Relaxed structures: Ti2MoC2Si

In Ti2MoC2Si, one Si atom in 8 (6-fold site) was replaced by Ga or Ge. All runs used one cell of 48 atoms, in which the atoms and the lattice relaxed.

Ti2MoC2Si (P3m1), relaxed in r2SCAN+SOC:
{"group": "P3m1", "cell": {"a": 3.059, "c": 17.682}, "sites": [["C", "1b", "1/3", "2/3", 0.5717], ["C", "1b", "1/3", "2/3", 0.9265], ["C", "1c", "2/3", "1/3", 0.0746], ["C", "1c", "2/3", "1/3", 0.427], ["Mo", "1a", 0, 0, 0.9977], ["Mo", "1b", "1/3", "2/3", 0.1422], ["Si", "1a", 0, 0, 0.2499], ["Si", "1a", 0, 0, 0.7486], ["Ti", "1a", 0, 0, 0.4991], ["Ti", "1b", "1/3", "2/3", 0.3635], ["Ti", "1c", "2/3", "1/3", 0.635], ["Ti", "1c", "2/3", "1/3", 0.8643]]}

Ti2MoC2Si (P3m1), relaxed in HSE12s:
{"group": "P3m1", "cell": {"a": 3.033, "c": 17.562}, "sites": [["C", "1b", "1/3", "2/3", 0.0733], ["C", "1b", "1/3", "2/3", 0.4283], ["C", "1c", "2/3", "1/3", 0.5731], ["C", "1c", "2/3", "1/3", 0.9253], ["Mo", "1a", 0, 0, 0.002], ["Mo", "1b", "1/3", "2/3", 0.8584], ["Si", "1a", 0, 0, 0.2512], ["Si", "1a", 0, 0, 0.7507], ["Ti", "1a", 0, 0, 0.5011], ["Ti", "1b", "1/3", "2/3", 0.6365], ["Ti", "1c", "2/3", "1/3", 0.1349], ["Ti", "1c", "2/3", "1/3", 0.3653]]}

Ti2MoC2Si (P3m1), relaxed in HSE06:
{"group": "P3m1", "cell": {"a": 3.039, "c": 17.6}, "sites": [["C", "1b", "1/3", "2/3", 0.0733], ["C", "1b", "1/3", "2/3", 0.4283], ["C", "1c", "2/3", "1/3", 0.573], ["C", "1c", "2/3", "1/3", 0.9253], ["Mo", "1a", 0, 0, 0.0023], ["Mo", "1b", "1/3", "2/3", 0.8581], ["Si", "1a", 0, 0, 0.2514], ["Si", "1a", 0, 0, 0.7505], ["Ti", "1a", 0, 0, 0.501], ["Ti", "1b", "1/3", "2/3", 0.6364], ["Ti", "1c", "2/3", "1/3", 0.1351], ["Ti", "1c", "2/3", "1/3", 0.3653]]}

Ga substituting for Si (6-fold site) in Ti2MoC2Si (P3m1), 1 in 8, relaxed in r2SCAN (doubtful: the cells may differ in a second way, such as a distortion that only some of them made, so their differences needn't come from the stated change):
{"group": "P3m1", "cell": {"a": 6.117, "c": 17.769}, "sites": [["C", "1b", "1/3", "2/3", 0.0686], ["C", "1b", "1/3", "2/3", 0.4291], ["C", "1c", "2/3", "1/3", 0.5729], ["C", "1c", "2/3", "1/3", 0.9218], ["C", "3d", 0.1659, 0.3317, 0.9268], ["C", "3d", 0.1663, 0.3326, 0.5725], ["C", "3d", 0.3348, 0.1674, 0.4281], ["C", "3d", 0.3363, 0.1681, 0.0746], ["Ga", "1a", 0, 0, 0.2513], ["Mo", "1a", 0, 0, 0.9962], ["Mo", "1c", "2/3", "1/3", 0.147], ["Mo", "3d", 0.1715, 0.3429, 0.1372], ["Mo", "3d", 0.5093, 0.0186, 0.9972], ["Si", "1a", 0, 0, 0.7482], ["Si", "3d", 0.0084, 0.5042, 0.7489], ["Si", "3d", 0.0135, 0.5068, 0.2499], ["Ti", "1a", 0, 0, 0.5004], ["Ti", "1b", "1/3", "2/3", 0.6343], ["Ti", "1b", "1/3", "2/3", 0.8664], ["Ti", "1c", "2/3", "1/3", 0.3629], ["Ti", "3d", 0.1675, 0.3349, 0.3666], ["Ti", "3d", 0.3318, 0.1659, 0.8625], ["Ti", "3d", 0.3335, 0.1667, 0.6357], ["Ti", "3d", 0.5006, 0.0013, 0.5004]]}

Ga substituting for Si (6-fold site) in Ti2MoC2Si (P3m1), 1 in 8, relaxed in PBEsol (doubtful: the cells may differ in a second way, such as a distortion that only some of them made, so their differences needn't come from the stated change):
{"group": "P3m1", "cell": {"a": 6.065, "c": 17.699}, "sites": [["C", "1b", "1/3", "2/3", 0.0688], ["C", "1b", "1/3", "2/3", 0.4296], ["C", "1c", "2/3", "1/3", 0.5725], ["C", "1c", "2/3", "1/3", 0.9231], ["C", "3d", 0.1663, 0.3326, 0.9266], ["C", "3d", 0.1664, 0.3329, 0.5722], ["C", "3d", 0.3345, 0.1673, 0.4286], ["C", "3d", 0.3359, 0.168, 0.0739], ["Ga", "1a", 0, 0, 0.2521], ["Mo", "1a", 0, 0, 0.9968], ["Mo", "1c", "2/3", "1/3", 0.1449], ["Mo", "3d", 0.1711, 0.3422, 0.1375], ["Mo", "3d", 0.5063, 0.0126, 0.9963], ["Si", "1a", 0, 0, 0.748], ["Si", "3d", 0.0043, 0.5021, 0.7486], ["Si", "3d", 0.0106, 0.5053, 0.2507], ["Ti", "1a", 0, 0, 0.5005], ["Ti", "1b", "1/3", "2/3", 0.6346], ["Ti", "1b", "1/3", "2/3", 0.8651], ["Ti", "1c", "2/3", "1/3", 0.3639], ["Ti", "3d", 0.1675, 0.335, 0.3669], ["Ti", "3d", 0.3321, 0.1661, 0.8628], ["Ti", "3d", 0.3334, 0.1667, 0.6354], ["Ti", "3d", 0.5005, 0.001, 0.5006]]}

Ga substituting for Si (6-fold site) in Ti2MoC2Si (P3m1), 1 in 8, relaxed in r2SCAN+SOC (doubtful: the cells may differ in a second way, such as a distortion that only some of them made, so their differences needn't come from the stated change):
{"group": "P3m1", "cell": {"a": 6.117, "c": 17.769}, "sites": [["C", "1b", "1/3", "2/3", 0.0686], ["C", "1b", "1/3", "2/3", 0.4291], ["C", "1c", "2/3", "1/3", 0.5729], ["C", "1c", "2/3", "1/3", 0.9218], ["C", "3d", 0.1659, 0.3318, 0.9268], ["C", "3d", 0.1663, 0.3326, 0.5725], ["C", "3d", 0.3348, 0.1674, 0.4281], ["C", "3d", 0.3362, 0.1681, 0.0746], ["Ga", "1a", 0, 0, 0.2513], ["Mo", "1a", 0, 0, 0.9963], ["Mo", "1c", "2/3", "1/3", 0.147], ["Mo", "3d", 0.1715, 0.343, 0.1372], ["Mo", "3d", 0.5093, 0.0186, 0.9972], ["Si", "1a", 0, 0, 0.7482], ["Si", "3d", 0.0084, 0.5042, 0.7489], ["Si", "3d", 0.0136, 0.5068, 0.2499], ["Ti", "1a", 0, 0, 0.5004], ["Ti", "1b", "1/3", "2/3", 0.6343], ["Ti", "1b", "1/3", "2/3", 0.8664], ["Ti", "1c", "2/3", "1/3", 0.3629], ["Ti", "3d", 0.1675, 0.3349, 0.3666], ["Ti", "3d", 0.3318, 0.1659, 0.8625], ["Ti", "3d", 0.3335, 0.1667, 0.6357], ["Ti", "3d", 0.5006, 0.0013, 0.5004]]}

Ga substituting for Si (6-fold site) in Ti2MoC2Si (P3m1), 1 in 8, relaxed in HSE12s (doubtful: the cells may differ in a second way, such as a distortion that only some of them made, so their differences needn't come from the stated change):
{"group": "P3m1", "cell": {"a": 6.068, "c": 17.652}, "sites": [["C", "1b", "1/3", "2/3", 0.0678], ["C", "1b", "1/3", "2/3", 0.4291], ["C", "1c", "2/3", "1/3", 0.5729], ["C", "1c", "2/3", "1/3", 0.9216], ["C", "3d", 0.1659, 0.3318, 0.927], ["C", "3d", 0.1663, 0.3327, 0.5726], ["C", "3d", 0.3348, 0.1674, 0.4282], ["C", "3d", 0.3364, 0.1682, 0.0746], ["Ga", "1a", 0, 0, 0.2504], ["Mo", "1a", 0, 0, 0.9969], ["Mo", "1c", "2/3", "1/3", 0.1464], ["Mo", "3d", 0.172, 0.3441, 0.136], ["Mo", "3d", 0.5106, 0.0211, 0.9977], ["Si", "1a", 0, 0, 0.7483], ["Si", "3d", 0.0068, 0.5034, 0.7492], ["Si", "3d", 0.0118, 0.5059, 0.2494], ["Ti", "1a", 0, 0, 0.5004], ["Ti", "1b", "1/3", "2/3", 0.6344], ["Ti", "1b", "1/3", "2/3", 0.8671], ["Ti", "1c", "2/3", "1/3", 0.3633], ["Ti", "3d", 0.1674, 0.3348, 0.3667], ["Ti", "3d", 0.3315, 0.1657, 0.8633], ["Ti", "3d", 0.3335, 0.1667, 0.6355], ["Ti", "3d", 0.5006, 0.0012, 0.5004]]}

Ga substituting for Si (6-fold site) in Ti2MoC2Si (P3m1), 1 in 8, relaxed in HSE06 (doubtful: the cells may differ in a second way, such as a distortion that only some of them made, so their differences needn't come from the stated change):
{"group": "P3m1", "cell": {"a": 6.078, "c": 17.689}, "sites": [["C", "1b", "1/3", "2/3", 0.0681], ["C", "1b", "1/3", "2/3", 0.4292], ["C", "1c", "2/3", "1/3", 0.5728], ["C", "1c", "2/3", "1/3", 0.9218], ["C", "3d", 0.166, 0.332, 0.927], ["C", "3d", 0.1664, 0.3327, 0.5726], ["C", "3d", 0.3347, 0.1674, 0.4283], ["C", "3d", 0.3361, 0.1681, 0.0746], ["Ga", "1a", 0, 0, 0.2508], ["Mo", "1a", 0, 0, 0.9967], ["Mo", "1c", "2/3", "1/3", 0.1461], ["Mo", "3d", 0.1718, 0.3435, 0.1366], ["Mo", "3d", 0.51, 0.0199, 0.9974], ["Si", "1a", 0, 0, 0.7481], ["Si", "3d", 0.0059, 0.503, 0.749], ["Si", "3d", 0.0116, 0.5058, 0.2496], ["Ti", "1a", 0, 0, 0.5003], ["Ti", "1b", "1/3", "2/3", 0.6345], ["Ti", "1b", "1/3", "2/3", 0.8666], ["Ti", "1c", "2/3", "1/3", 0.3634], ["Ti", "3d", 0.1674, 0.3349, 0.3667], ["Ti", "3d", 0.3316, 0.1658, 0.8631], ["Ti", "3d", 0.3335, 0.1668, 0.6354], ["Ti", "3d", 0.5006, 0.0011, 0.5004]]}

Ge substituting for Si (6-fold site) in Ti2MoC2Si (P3m1), 1 in 8, relaxed in r2SCAN (doubtful: the cells may differ in a second way, such as a distortion that only some of them made, so their differences needn't come from the stated change):
{"group": "P3m1", "cell": {"a": 6.125, "c": 17.701}, "sites": [["C", "1b", "1/3", "2/3", 0.0712], ["C", "1b", "1/3", "2/3", 0.4281], ["C", "1c", "2/3", "1/3", 0.5723], ["C", "1c", "2/3", "1/3", 0.922], ["C", "3d", 0.1662, 0.3323, 0.9274], ["C", "3d", 0.1663, 0.3327, 0.572], ["C", "3d", 0.3342, 0.1671, 0.4273], ["C", "3d", 0.3354, 0.1677, 0.0749], ["Ge", "1a", 0, 0, 0.2512], ["Mo", "1a", 0, 0, 0.997], ["Mo", "1c", "2/3", "1/3", 0.1461], ["Mo", "3d", 0.1688, 0.3376, 0.1395], ["Mo", "3d", 0.509, 0.0181, 0.9977], ["Si", "1a", 0, 0, 0.7482], ["Si", "3d", 0.008, 0.504, 0.7488], ["Si", "3d", 0.008, 0.504, 0.2496], ["Ti", "1a", 0, 0, 0.4996], ["Ti", "1b", "1/3", "2/3", 0.6342], ["Ti", "1b", "1/3", "2/3", 0.8666], ["Ti", "1c", "2/3", "1/3", 0.3627], ["Ti", "3d", 0.1675, 0.3349, 0.365], ["Ti", "3d", 0.3317, 0.1659, 0.863], ["Ti", "3d", 0.3334, 0.1667, 0.6354], ["Ti", "3d", 0.5004, 0.0009, 0.4996]]}

Ge substituting for Si (6-fold site) in Ti2MoC2Si (P3m1), 1 in 8, relaxed in PBEsol (doubtful: the cells may differ in a second way, such as a distortion that only some of them made, so their differences needn't come from the stated change):
{"group": "P3m1", "cell": {"a": 6.073, "c": 17.637}, "sites": [["C", "1b", "1/3", "2/3", 0.0712], ["C", "1b", "1/3", "2/3", 0.4286], ["C", "1c", "2/3", "1/3", 0.572], ["C", "1c", "2/3", "1/3", 0.9234], ["C", "3d", 0.1665, 0.333, 0.5718], ["C", "3d", 0.1665, 0.333, 0.927], ["C", "3d", 0.334, 0.167, 0.4279], ["C", "3d", 0.3353, 0.1676, 0.0741], ["Ge", "1a", 0, 0, 0.2518], ["Mo", "1a", 0, 0, 0.9972], ["Mo", "1c", "2/3", "1/3", 0.1444], ["Mo", "3d", 0.1684, 0.3369, 0.1394], ["Mo", "3d", 0.5057, 0.0115, 0.997], ["Si", "1a", 0, 0, 0.7481], ["Si", "3d", 0.0036, 0.5018, 0.7485], ["Si", "3d", 0.0061, 0.503, 0.2504], ["Ti", "1a", 0, 0, 0.4998], ["Ti", "1b", "1/3", "2/3", 0.6346], ["Ti", "1b", "1/3", "2/3", 0.8652], ["Ti", "1c", "2/3", "1/3", 0.3636], ["Ti", "3d", 0.1674, 0.3348, 0.3655], ["Ti", "3d", 0.3322, 0.1661, 0.8633], ["Ti", "3d", 0.3334, 0.1667, 0.6351], ["Ti", "3d", 0.5003, 0.0006, 0.4999]]}

Ge substituting for Si (6-fold site) in Ti2MoC2Si (P3m1), 1 in 8, relaxed in r2SCAN+SOC (doubtful: the cells may differ in a second way, such as a distortion that only some of them made, so their differences needn't come from the stated change):
{"group": "P3m1", "cell": {"a": 6.126, "c": 17.7}, "sites": [["C", "1b", "1/3", "2/3", 0.0711], ["C", "1b", "1/3", "2/3", 0.428], ["C", "1c", "2/3", "1/3", 0.5723], ["C", "1c", "2/3", "1/3", 0.922], ["C", "3d", 0.1662, 0.3323, 0.9274], ["C", "3d", 0.1663, 0.3327, 0.572], ["C", "3d", 0.3342, 0.1671, 0.4273], ["C", "3d", 0.3354, 0.1677, 0.075], ["Ge", "1a", 0, 0, 0.2511], ["Mo", "1a", 0, 0, 0.997], ["Mo", "1c", "2/3", "1/3", 0.1462], ["Mo", "3d", 0.1689, 0.3378, 0.1395], ["Mo", "3d", 0.5091, 0.0181, 0.9977], ["Si", "1a", 0, 0, 0.7482], ["Si", "3d", 0.008, 0.504, 0.7488], ["Si", "3d", 0.0082, 0.5041, 0.2496], ["Ti", "1a", 0, 0, 0.4996], ["Ti", "1b", "1/3", "2/3", 0.6342], ["Ti", "1b", "1/3", "2/3", 0.8667], ["Ti", "1c", "2/3", "1/3", 0.3627], ["Ti", "3d", 0.1674, 0.3349, 0.365], ["Ti", "3d", 0.3317, 0.1658, 0.863], ["Ti", "3d", 0.3334, 0.1667, 0.6354], ["Ti", "3d", 0.5004, 0.0009, 0.4996]]}

Ge substituting for Si (6-fold site) in Ti2MoC2Si (P3m1), 1 in 8, relaxed in HSE12s (doubtful: the cells may differ in a second way, such as a distortion that only some of them made, so their differences needn't come from the stated change):
{"group": "P3m1", "cell": {"a": 6.075, "c": 17.586}, "sites": [["C", "1b", "1/3", "2/3", 0.0706], ["C", "1b", "1/3", "2/3", 0.4279], ["C", "1c", "2/3", "1/3", 0.5722], ["C", "1c", "2/3", "1/3", 0.9216], ["C", "3d", 0.1662, 0.3325, 0.9276], ["C", "3d", 0.1664, 0.3328, 0.572], ["C", "3d", 0.3341, 0.167, 0.4274], ["C", "3d", 0.3352, 0.1676, 0.0751], ["Ge", "1a", 0, 0, 0.2505], ["Mo", "1a", 0, 0, 0.9981], ["Mo", "1c", "2/3", "1/3", 0.1453], ["Mo", "3d", 0.1694, 0.3388, 0.1388], ["Mo", "3d", 0.5104, 0.0209, 0.9979], ["Si", "1a", 0, 0, 0.7482], ["Si", "3d", 0.0058, 0.5029, 0.2492], ["Si", "3d", 0.007, 0.5035, 0.749], ["Ti", "1a", 0, 0, 0.4995], ["Ti", "1b", "1/3", "2/3", 0.6342], ["Ti", "1b", "1/3", "2/3", 0.8673], ["Ti", "1c", "2/3", "1/3", 0.3632], ["Ti", "3d", 0.1674, 0.3348, 0.365], ["Ti", "3d", 0.3313, 0.1657, 0.8637], ["Ti", "3d", 0.3334, 0.1667, 0.6351], ["Ti", "3d", 0.5003, 0.0007, 0.4996]]}

Ge substituting for Si (6-fold site) in Ti2MoC2Si (P3m1), 1 in 8, relaxed in HSE06 (doubtful: the cells may differ in a second way, such as a distortion that only some of them made, so their differences needn't come from the stated change):
{"group": "P3m1", "cell": {"a": 6.085, "c": 17.623}, "sites": [["C", "1b", "1/3", "2/3", 0.0707], ["C", "1b", "1/3", "2/3", 0.428], ["C", "1c", "2/3", "1/3", 0.5722], ["C", "1c", "2/3", "1/3", 0.9216], ["C", "3d", 0.1663, 0.3326, 0.9276], ["C", "3d", 0.1664, 0.3328, 0.572], ["C", "3d", 0.3341, 0.1671, 0.4274], ["C", "3d", 0.3354, 0.1677, 0.075], ["Ge", "1a", 0, 0, 0.2508], ["Mo", "1a", 0, 0, 0.9978], ["Mo", "1c", "2/3", "1/3", 0.1458], ["Mo", "3d", 0.1691, 0.3383, 0.1391], ["Mo", "3d", 0.51, 0.0199, 0.9976], ["Si", "1a", 0, 0, 0.7481], ["Si", "3d", 0.0059, 0.503, 0.2494], ["Si", "3d", 0.0065, 0.5033, 0.7489], ["Ti", "1a", 0, 0, 0.4995], ["Ti", "1b", "1/3", "2/3", 0.6343], ["Ti", "1b", "1/3", "2/3", 0.8669], ["Ti", "1c", "2/3", "1/3", 0.3631], ["Ti", "3d", 0.1674, 0.3348, 0.3651], ["Ti", "3d", 0.3314, 0.1657, 0.8635], ["Ti", "3d", 0.3334, 0.1667, 0.6351], ["Ti", "3d", 0.5004, 0.0007, 0.4996]]}
